Relaxed structures: C26H18N4Ni

Hydrostatic pressure was applied to C26H18N4Ni. The atoms and the lattice relaxed at each pressure.

C26H18N4Ni (Cmc21), relaxed in r2SCAN+rVV10 (doubtful):
{"group": "Cmc2_1", "cell": {"a": 20.275, "b": 12.771, "c": 6.836}, "sites": [["C", "4a", 0, 0.1262, 0.7368], ["C", "4a", 0, 0.3763, 0.3869], ["C", "8b", 0.0603, 0.4273, 0.3816], ["C", "8b", 0.0604, 0.1765, 0.7539], ["C", "8b", 0.13, 0.0737, 0.3555], ["C", "8b", 0.1302, 0.1741, 0.2697], ["C", "8b", 0.1311, 0.4273, 0.8576], ["C", "8b", 0.1311, 0.3208, 0.7968], ["C", "8b", 0.1884, 0.0242, 0.3998], ["C", "8b", 0.1888, 0.2248, 0.2349], ["C", "8b", 0.1896, 0.2716, 0.7506], ["C", "8b", 0.1898, 0.4777, 0.8966], ["C", "8b", 0.2496, 0.0732, 0.3611], ["C", "8b", 0.2498, 0.1767, 0.2804], ["H", "4a", 0, 0.0429, 0.7073], ["H", "4a", 0, 0.2919, 0.3993], ["H", "8b", 0.0835, 0.0356, 0.3877], ["H", "8b", 0.0839, 0.2113, 0.2306], ["H", "8b", 0.1045, 0.3795, 0.3873], ["H", "8b", 0.1046, 0.1294, 0.7379], ["H", "8b", 0.1884, 0.0532, 0.9653], ["H", "8b", 0.1894, 0.3027, 0.1713], ["H", "8b", 0.1907, 0.1927, 0.6919], ["H", "8b", 0.191, 0.4431, 0.4537], ["N", "8b", 0.0676, 0.47, 0.8683], ["N", "8b", 0.0677, 0.2777, 0.7889], ["Ni", "4a", 0, 0.3736, 0.8317]]}

C26H18N4Ni (Cmc21), relaxed in rVV10:
{"group": "Cmc2_1", "cell": {"a": 20.377, "b": 12.827, "c": 6.899}, "sites": [["C", "4a", 0, 0.1254, 0.7386], ["C", "4a", 0, 0.3757, 0.3835], ["C", "8b", 0.0604, 0.4263, 0.3794], ["C", "8b", 0.0606, 0.1754, 0.7556], ["C", "8b", 0.1291, 0.0737, 0.3546], ["C", "8b", 0.1293, 0.1743, 0.2695], ["C", "8b", 0.1317, 0.3205, 0.7985], ["C", "8b", 0.1317, 0.4274, 0.8579], ["C", "8b", 0.1875, 0.0241, 0.3989], ["C", "8b", 0.1881, 0.2252, 0.2358], ["C", "8b", 0.1903, 0.2711, 0.7528], ["C", "8b", 0.1906, 0.4779, 0.896], ["C", "8b", 0.2488, 0.0731, 0.361], ["C", "8b", 0.249, 0.177, 0.2814], ["H", "4a", 0, 0.0421, 0.7087], ["H", "4a", 0, 0.2911, 0.3929], ["H", "8b", 0.0825, 0.0356, 0.386], ["H", "8b", 0.083, 0.2115, 0.2302], ["H", "8b", 0.1046, 0.1279, 0.7383], ["H", "8b", 0.1046, 0.3781, 0.3838], ["H", "8b", 0.1873, 0.0535, 0.9636], ["H", "8b", 0.1887, 0.3033, 0.173], ["H", "8b", 0.1913, 0.1919, 0.6958], ["H", "8b", 0.1916, 0.4426, 0.4516], ["N", "8b", 0.0682, 0.4706, 0.8685], ["N", "8b", 0.0683, 0.2768, 0.7913], ["Ni", "4a", 0, 0.3733, 0.8341]]}

C26H18N4Ni (Cmc21), at 1 GPa, relaxed in r2SCAN+rVV10 (doubtful):
{"group": "Cmc2_1", "cell": {"a": 20.107, "b": 12.601, "c": 6.604}, "sites": [["C", "4a", 0, 0.1229, 0.7391], ["C", "4a", 0, 0.3725, 0.3842], ["C", "8b", 0.0607, 0.4242, 0.3802], ["C", "8b", 0.0608, 0.1739, 0.7565], ["C", "8b", 0.1274, 0.0729, 0.3548], ["C", "8b", 0.1276, 0.175, 0.268], ["C", "8b", 0.1319, 0.3203, 0.7979], ["C", "8b", 0.1319, 0.4285, 0.8584], ["C", "8b", 0.1862, 0.0224, 0.3999], ["C", "8b", 0.1868, 0.2266, 0.2341], ["C", "8b", 0.1908, 0.27, 0.7505], ["C", "8b", 0.1912, 0.4799, 0.8968], ["C", "8b", 0.2479, 0.0721, 0.3611], ["C", "8b", 0.2482, 0.1774, 0.28], ["H", "4a", 0, 0.0386, 0.7076], ["H", "4a", 0, 0.287, 0.3961], ["H", "8b", 0.0805, 0.0344, 0.3878], ["H", "8b", 0.081, 0.2127, 0.2274], ["H", "8b", 0.1053, 0.3759, 0.3853], ["H", "8b", 0.1054, 0.1265, 0.7395], ["H", "8b", 0.1861, 0.0564, 0.9659], ["H", "8b", 0.1876, 0.3061, 0.171], ["H", "8b", 0.1918, 0.1897, 0.6919], ["H", "8b", 0.1925, 0.4393, 0.4534], ["N", "8b", 0.068, 0.4717, 0.8693], ["N", "8b", 0.0681, 0.2766, 0.792], ["Ni", "4a", 0, 0.3738, 0.8345]]}

C26H18N4Ni (Cmc21), at 1 GPa, relaxed in rVV10:
{"group": "Cmc2_1", "cell": {"a": 20.206, "b": 12.691, "c": 6.661}, "sites": [["C", "4a", 0, 0.1227, 0.7417], ["C", "4a", 0, 0.3725, 0.3803], ["C", "8b", 0.0609, 0.4238, 0.3774], ["C", "8b", 0.061, 0.1734, 0.7586], ["C", "8b", 0.1264, 0.073, 0.3543], ["C", "8b", 0.1267, 0.175, 0.2683], ["C", "8b", 0.1325, 0.3202, 0.7993], ["C", "8b", 0.1326, 0.4285, 0.8583], ["C", "8b", 0.1852, 0.0225, 0.399], ["C", "8b", 0.186, 0.2267, 0.2353], ["C", "8b", 0.1915, 0.2699, 0.7527], ["C", "8b", 0.1919, 0.4799, 0.8957], ["C", "8b", 0.247, 0.0721, 0.3608], ["C", "8b", 0.2473, 0.1775, 0.2811], ["H", "4a", 0, 0.0386, 0.7103], ["H", "4a", 0, 0.287, 0.3893], ["H", "8b", 0.0794, 0.0347, 0.3865], ["H", "8b", 0.0801, 0.2127, 0.2278], ["H", "8b", 0.1054, 0.1256, 0.7406], ["H", "8b", 0.1054, 0.3752, 0.3813], ["H", "8b", 0.1851, 0.0563, 0.9641], ["H", "8b", 0.1868, 0.3062, 0.1732], ["H", "8b", 0.1925, 0.1895, 0.6959], ["H", "8b", 0.1931, 0.4393, 0.4506], ["N", "8b", 0.0686, 0.4721, 0.8688], ["N", "8b", 0.0687, 0.2759, 0.7941], ["Ni", "4a", 0, 0.3736, 0.8365]]}

C26H18N4Ni (Cmc21), at 2 GPa, relaxed in r2SCAN+rVV10:
{"group": "Cmc2_1", "cell": {"a": 20.021, "b": 12.491, "c": 6.438}, "sites": [["C", "4a", 0, 0.1207, 0.7423], ["C", "4a", 0, 0.3697, 0.3803], ["C", "8b", 0.0609, 0.4219, 0.3773], ["C", "8b", 0.061, 0.1724, 0.7592], ["C", "8b", 0.1263, 0.0722, 0.3554], ["C", "8b", 0.1265, 0.1754, 0.2678], ["C", "8b", 0.1322, 0.3201, 0.7982], ["C", "8b", 0.1323, 0.4295, 0.8581], ["C", "8b", 0.1853, 0.021, 0.4004], ["C", "8b", 0.186, 0.2276, 0.234], ["C", "8b", 0.1912, 0.2692, 0.7502], ["C", "8b", 0.1917, 0.4817, 0.8962], ["C", "8b", 0.2472, 0.0711, 0.361], ["C", "8b", 0.2475, 0.1776, 0.2798], ["H", "4a", 0, 0.0357, 0.7104], ["H", "4a", 0, 0.2834, 0.392], ["H", "8b", 0.0792, 0.0335, 0.3894], ["H", "8b", 0.0797, 0.2134, 0.2264], ["H", "8b", 0.1058, 0.3733, 0.3822], ["H", "8b", 0.1058, 0.1246, 0.7422], ["H", "8b", 0.1852, 0.0588, 0.9664], ["H", "8b", 0.1869, 0.3081, 0.1714], ["H", "8b", 0.1923, 0.1878, 0.692], ["H", "8b", 0.193, 0.4366, 0.452], ["N", "8b", 0.0682, 0.4731, 0.8685], ["N", "8b", 0.0682, 0.276, 0.7938], ["Ni", "4a", 0, 0.3742, 0.8355]]}

C26H18N4Ni (Cmc21), at 2 GPa, relaxed in rVV10:
{"group": "Cmc2_1", "cell": {"a": 20.118, "b": 12.585, "c": 6.494}, "sites": [["C", "4a", 0, 0.1209, 0.7441], ["C", "4a", 0, 0.3698, 0.3773], ["C", "8b", 0.0611, 0.4216, 0.3753], ["C", "8b", 0.0612, 0.172, 0.7607], ["C", "8b", 0.1253, 0.0723, 0.3547], ["C", "8b", 0.1255, 0.1753, 0.2679], ["C", "8b", 0.1329, 0.3201, 0.7995], ["C", "8b", 0.1329, 0.4295, 0.8581], ["C", "8b", 0.1843, 0.0211, 0.3994], ["C", "8b", 0.1851, 0.2275, 0.2352], ["C", "8b", 0.192, 0.2692, 0.7523], ["C", "8b", 0.1925, 0.4816, 0.8953], ["C", "8b", 0.2463, 0.0711, 0.3607], ["C", "8b", 0.2466, 0.1777, 0.2808], ["H", "4a", 0, 0.036, 0.7119], ["H", "4a", 0, 0.2837, 0.3863], ["H", "8b", 0.0781, 0.0337, 0.3877], ["H", "8b", 0.0788, 0.2133, 0.2266], ["H", "8b", 0.1058, 0.1241, 0.7424], ["H", "8b", 0.1058, 0.3727, 0.379], ["H", "8b", 0.1842, 0.0587, 0.9645], ["H", "8b", 0.186, 0.308, 0.1736], ["H", "8b", 0.193, 0.1878, 0.6959], ["H", "8b", 0.1937, 0.4366, 0.4495], ["N", "8b", 0.0688, 0.4734, 0.8685], ["N", "8b", 0.0688, 0.2755, 0.7959], ["Ni", "4a", 0, 0.374, 0.8379]]}

C26H18N4Ni (Cmc21), at 4 GPa, relaxed in r2SCAN+rVV10:
{"group": "Cmc2_1", "cell": {"a": 19.906, "b": 12.327, "c": 6.201}, "sites": [["C", "4a", 0, 0.1174, 0.746], ["C", "4a", 0, 0.3657, 0.3749], ["C", "8b", 0.0612, 0.4187, 0.3734], ["C", "8b", 0.0612, 0.17, 0.7624], ["C", "8b", 0.125, 0.0711, 0.3567], ["C", "8b", 0.1252, 0.1759, 0.2679], ["C", "8b", 0.1325, 0.3198, 0.7981], ["C", "8b", 0.1326, 0.4308, 0.8574], ["C", "8b", 0.1843, 0.019, 0.4014], ["C", "8b", 0.1849, 0.229, 0.2342], ["C", "8b", 0.1918, 0.2678, 0.7495], ["C", "8b", 0.1922, 0.484, 0.8956], ["C", "8b", 0.2464, 0.0699, 0.3611], ["C", "8b", 0.2467, 0.1781, 0.2794], ["H", "4a", 0, 0.0313, 0.7131], ["H", "4a", 0, 0.2784, 0.3869], ["H", "8b", 0.0777, 0.032, 0.3923], ["H", "8b", 0.0781, 0.2144, 0.2256], ["H", "8b", 0.1063, 0.3699, 0.3781], ["H", "8b", 0.1063, 0.122, 0.7454], ["H", "8b", 0.1844, 0.0623, 0.9674], ["H", "8b", 0.186, 0.3111, 0.1724], ["H", "8b", 0.1929, 0.185, 0.692], ["H", "8b", 0.1936, 0.4327, 0.4504], ["N", "8b", 0.0683, 0.4749, 0.8672], ["N", "8b", 0.0684, 0.2751, 0.7958], ["Ni", "4a", 0, 0.3747, 0.8366]]}

C26H18N4Ni (Cmc21), at 4 GPa, relaxed in rVV10:
{"group": "Cmc2_1", "cell": {"a": 19.99, "b": 12.424, "c": 6.261}, "sites": [["C", "4a", 0, 0.1179, 0.7468], ["C", "4a", 0, 0.3661, 0.3732], ["C", "8b", 0.0614, 0.4185, 0.3724], ["C", "8b", 0.0614, 0.1699, 0.7632], ["C", "8b", 0.1238, 0.0711, 0.3559], ["C", "8b", 0.124, 0.1756, 0.2677], ["C", "8b", 0.1333, 0.3199, 0.7993], ["C", "8b", 0.1334, 0.4309, 0.8577], ["C", "8b", 0.1832, 0.0191, 0.4005], ["C", "8b", 0.1839, 0.2287, 0.2351], ["C", "8b", 0.1927, 0.268, 0.7514], ["C", "8b", 0.1931, 0.4839, 0.8948], ["C", "8b", 0.2454, 0.0698, 0.3609], ["C", "8b", 0.2457, 0.178, 0.2803], ["H", "4a", 0, 0.0321, 0.7131], ["H", "4a", 0, 0.2789, 0.3825], ["H", "8b", 0.0764, 0.0322, 0.3906], ["H", "8b", 0.0769, 0.2139, 0.2253], ["H", "8b", 0.1064, 0.1217, 0.7446], ["H", "8b", 0.1064, 0.3694, 0.3761], ["H", "8b", 0.1832, 0.0621, 0.9658], ["H", "8b", 0.1849, 0.3107, 0.1743], ["H", "8b", 0.1937, 0.1852, 0.6955], ["H", "8b", 0.1944, 0.4328, 0.4482], ["N", "8b", 0.0689, 0.4752, 0.8678], ["N", "8b", 0.069, 0.2748, 0.7977], ["Ni", "4a", 0, 0.3745, 0.8393]]}
